Relaxed structures: TaNb2C3

Films of TaNb2C3 with (001) faces were cut to different thicknesses. Each has the bulk's composition, and bare surfaces. The in-plane lattice was held at the bulk's, and all atoms relaxed.

The (001) surface of TaNb2C3 (I4/mmm), 6.7 Å film, relaxed in PBEsol (GPAW):
6
Lattice="3.1408 0 0 0 3.1408 0 0 0 17.5156" pbc="T T F"
C 1.57 1.57 6.473
Nb 0 0 6.683
C 0 0 8.758
Ta 1.57 1.57 8.758
Nb 0 0 10.833
C 1.57 1.57 11.042

The (001) surface of TaNb2C3 (I4/mmm), 13.4 Å film, relaxed in PBEsol (GPAW):
12
Lattice="3.1408 0 0 0 3.1408 0 0 0 24.1926" pbc="T T F"
C 1.57 1.57 6.507
Nb 0 0 6.68
C 0 0 8.745
Ta 1.57 1.57 8.801
Nb 0 0 10.968
C 1.57 1.57 11.005
C 0 0 13.188
Nb 1.57 1.57 13.225
Ta 0 0 15.392
C 1.57 1.57 15.448
Nb 1.57 1.57 17.513
C 0 0 17.685

The (001) surface of TaNb2C3 (I4/mmm), 20.0 Å film, relaxed in PBEsol (GPAW):
18
Lattice="3.1408 0 0 0 3.1408 0 0 0 30.8696" pbc="T T F"
C 1.57 1.57 6.515
Nb 0 0 6.683
C 0 0 8.754
Ta 1.57 1.57 8.807
Nb 0 0 10.987
C 1.57 1.57 11.005
C 0 0 13.206
Nb 1.57 1.57 13.23
Ta 0 0 15.435
C 1.57 1.57 15.435
Nb 1.57 1.57 17.639
C 0 0 17.664
Nb 0 0 19.883
C 1.57 1.57 19.865
C 0 0 22.116
Ta 1.57 1.57 22.062
Nb 0 0 24.186
C 1.57 1.57 24.355
